Relaxed structures: Ta3NbN4O4

Biaxial strain was applied to Ta3NbN4O4 in the (100) plane. Positive strain is tensile. Indices refer to the conventional cell of the ordered crystal (Cm). The atoms and the rest of the lattice relaxed, so that the only stress is the imposed one.

Ta3NbN4O4 (Cm), -1% biaxial strain in the (100) plane, relaxed in r2SCAN (VASP):
{"group": "Cm", "cell": {"a": 13.164, "b": 3.824, "c": 6.673, "beta": 106.98}, "sites": [["N", "2a", 0.0547, 0.5, 0.8626], ["N", "2a", 0.2422, 0, 0.8537], ["N", "2a", 0.2572, 0.5, 0.1486], ["N", "2a", 0.4455, 0, 0.139], ["Nb", "2a", 0.4014, 0, 0.7919], ["O", "2a", 0.1342, 0, 0.2102], ["O", "2a", 0.1395, 0.5, 0.5067], ["O", "2a", 0.3601, 0, 0.494], ["O", "2a", 0.3638, 0.5, 0.7902], ["Ta", "2a", 0.0999, 0.5, 0.2057], ["Ta", "2a", 0.1905, 0.5, 0.8039], ["Ta", "2a", 0.3107, 0, 0.1935]]}

Ta3NbN4O4 (Cm), -1% biaxial strain in the (100) plane, relaxed in PBE (VASP):
{"group": "Cm", "cell": {"a": 13.247, "b": 3.848, "c": 6.698, "beta": 107.0}, "sites": [["N", "2a", 0.0544, 0.5, 0.8617], ["N", "2a", 0.2421, 0, 0.8535], ["N", "2a", 0.2574, 0.5, 0.149], ["N", "2a", 0.4457, 0, 0.1395], ["Nb", "2a", 0.4014, 0, 0.792], ["O", "2a", 0.1333, 0, 0.2097], ["O", "2a", 0.1395, 0.5, 0.507], ["O", "2a", 0.3603, 0, 0.494], ["O", "2a", 0.3646, 0.5, 0.791], ["Ta", "2a", 0.0999, 0.5, 0.2052], ["Ta", "2a", 0.1906, 0.5, 0.8051], ["Ta", "2a", 0.3108, 0, 0.1923]]}

Ta3NbN4O4 (Cm), -2% biaxial strain in the (100) plane, relaxed in r2SCAN (VASP):
{"group": "Cm", "cell": {"a": 13.258, "b": 3.785, "c": 6.606, "beta": 106.2}, "sites": [["N", "2a", 0.0554, 0.5, 0.8617], ["N", "2a", 0.2439, 0, 0.8531], ["N", "2a", 0.2556, 0.5, 0.1492], ["N", "2a", 0.4448, 0, 0.1394], ["Nb", "2a", 0.4039, 0, 0.7942], ["O", "2a", 0.1338, 0, 0.2101], ["O", "2a", 0.1386, 0.5, 0.5064], ["O", "2a", 0.3607, 0, 0.4943], ["O", "2a", 0.3645, 0.5, 0.7903], ["Ta", "2a", 0.0975, 0.5, 0.2037], ["Ta", "2a", 0.1914, 0.5, 0.8034], ["Ta", "2a", 0.3099, 0, 0.1943]]}

Ta3NbN4O4 (Cm), -2% biaxial strain in the (100) plane, relaxed in PBE (VASP):
{"group": "Cm", "cell": {"a": 13.344, "b": 3.81, "c": 6.631, "beta": 106.26}, "sites": [["N", "2a", 0.0551, 0.5, 0.8608], ["N", "2a", 0.2437, 0, 0.8528], ["N", "2a", 0.2558, 0.5, 0.1496], ["N", "2a", 0.445, 0, 0.14], ["Nb", "2a", 0.4038, 0, 0.7944], ["O", "2a", 0.1329, 0, 0.2093], ["O", "2a", 0.1387, 0.5, 0.5067], ["O", "2a", 0.3608, 0, 0.4943], ["O", "2a", 0.3653, 0.5, 0.7913], ["Ta", "2a", 0.0975, 0.5, 0.2032], ["Ta", "2a", 0.1913, 0.5, 0.8046], ["Ta", "2a", 0.31, 0, 0.193]]}

Ta3NbN4O4 (Cm), -3% biaxial strain in the (100) plane, relaxed in r2SCAN (VASP):
{"group": "Cm", "cell": {"a": 13.355, "b": 3.747, "c": 6.539, "beta": 105.37}, "sites": [["N", "2a", 0.0563, 0.5, 0.8611], ["N", "2a", 0.2456, 0, 0.8522], ["N", "2a", 0.2539, 0.5, 0.1497], ["N", "2a", 0.444, 0, 0.1398], ["Nb", "2a", 0.4065, 0, 0.7961], ["O", "2a", 0.1333, 0, 0.2102], ["O", "2a", 0.1377, 0.5, 0.5063], ["O", "2a", 0.3612, 0, 0.4944], ["O", "2a", 0.3654, 0.5, 0.7903], ["Ta", "2a", 0.0949, 0.5, 0.202], ["Ta", "2a", 0.1923, 0.5, 0.8028], ["Ta", "2a", 0.309, 0, 0.1951]]}

Ta3NbN4O4 (Cm), -3% biaxial strain in the (100) plane, relaxed in PBE (VASP):
{"group": "Cm", "cell": {"a": 13.445, "b": 3.771, "c": 6.564, "beta": 105.46}, "sites": [["N", "2a", 0.0559, 0.5, 0.8601], ["N", "2a", 0.2454, 0, 0.8518], ["N", "2a", 0.254, 0.5, 0.1502], ["N", "2a", 0.4442, 0, 0.1404], ["Nb", "2a", 0.4064, 0, 0.7963], ["O", "2a", 0.1326, 0, 0.2095], ["O", "2a", 0.1376, 0.5, 0.5067], ["O", "2a", 0.3614, 0, 0.4943], ["O", "2a", 0.3662, 0.5, 0.7912], ["Ta", "2a", 0.0949, 0.5, 0.2016], ["Ta", "2a", 0.1921, 0.5, 0.8042], ["Ta", "2a", 0.3092, 0, 0.1937]]}

Ta3NbN4O4 (Cm), -3% biaxial strain in the (100) plane, other dimensions held, relaxed in r2SCAN (VASP):
{"group": "Cm", "cell": {"a": 13.036, "b": 3.747, "c": 6.538, "beta": 107.18}, "sites": [["N", "2a", 0.055, 0.5, 0.8638], ["N", "2a", 0.2421, 0, 0.8506], ["N", "2a", 0.2575, 0.5, 0.1512], ["N", "2a", 0.4451, 0, 0.1368], ["Nb", "2a", 0.4021, 0, 0.7956], ["O", "2a", 0.1306, 0.5, 0.5054], ["O", "2a", 0.1387, 0, 0.2183], ["O", "2a", 0.3602, 0.5, 0.7824], ["O", "2a", 0.3684, 0, 0.4951], ["Ta", "2a", 0.0992, 0.5, 0.2029], ["Ta", "2a", 0.1905, 0.5, 0.8018], ["Ta", "2a", 0.3106, 0, 0.1961]]}

Ta3NbN4O4 (Cm), -3% biaxial strain in the (100) plane, other dimensions held, relaxed in PBE (VASP):
{"group": "Cm", "cell": {"a": 13.117, "b": 3.771, "c": 6.563, "beta": 107.18}, "sites": [["N", "2a", 0.0547, 0.5, 0.8619], ["N", "2a", 0.2421, 0, 0.8505], ["N", "2a", 0.2576, 0.5, 0.1513], ["N", "2a", 0.4453, 0, 0.1383], ["Nb", "2a", 0.4023, 0, 0.7964], ["O", "2a", 0.1323, 0.5, 0.5054], ["O", "2a", 0.1376, 0, 0.2155], ["O", "2a", 0.3615, 0.5, 0.7855], ["O", "2a", 0.3664, 0, 0.4954], ["Ta", "2a", 0.0991, 0.5, 0.2019], ["Ta", "2a", 0.1909, 0.5, 0.803], ["Ta", "2a", 0.3103, 0, 0.1949]]}
